Computed properties of BaPCl (I4mm)

This crystal was modelled from CaPCl (I4mm; itself made from SrO2 by substitution) by replacing Ca by Ba.

PBEsol: plane-wave DFT (VASP), gave the structure
PET-OMat-S: machine-learned potential, relaxed for itself
TPSS: meta-GGA DFT (Quantum ESPRESSO), at the PBEsol geometry
PBE: plane-wave DFT (GPAW), at the PBEsol geometry

Computing times, on virtual CPUs of a shared server
Method | k-points | One run
PBEsol (VASP) | 13×13×13 | not given
PBE (GPAW) | 13×13×13 | 4.3 min on 2 CPUs
TPSS (Quantum ESPRESSO) | 13×13×13 | not given
PET-OMat-S | n/a | under 1 s on 1 CPU
One run is the wall time to compute the 3-atom cell from scratch, at fixed geometry with those k-points, plus any analysis of its bands, orbitals and charges, which differs between methods.

A machine-learned potential finds that this structure, once disturbed, distorts and gains at least 47 meV per atom. The formation energy's elemental references include orthorhombic P.

Band gap (eV): PBEsol gives 0.15, TPSS gives 0.50, PBE gives 0.25
Formation energy (eV/atom): PBEsol gives −0.935, PET-OMat-S gives −1.013
Volume per atom (Å³): PBEsol gives 30.26, PET-OMat-S gives 33.50
Highest TO phonon at Γ (cm⁻¹): PET-OMat-S gives 348

At 0 K, local-orbital optB88-vdW in the program CP2K finds it unstable, with imaginary vibration at the zone centre (down to 76i cm⁻¹).

The crystal is tetragonal, I4mm (No. 107), with a = 4.389 Å, c = 9.425 Å. Its sites are P 2a (0, 0, 0.394); Cl 2a (0, 0, 0.629); Ba 2a (0, 0, 0.977).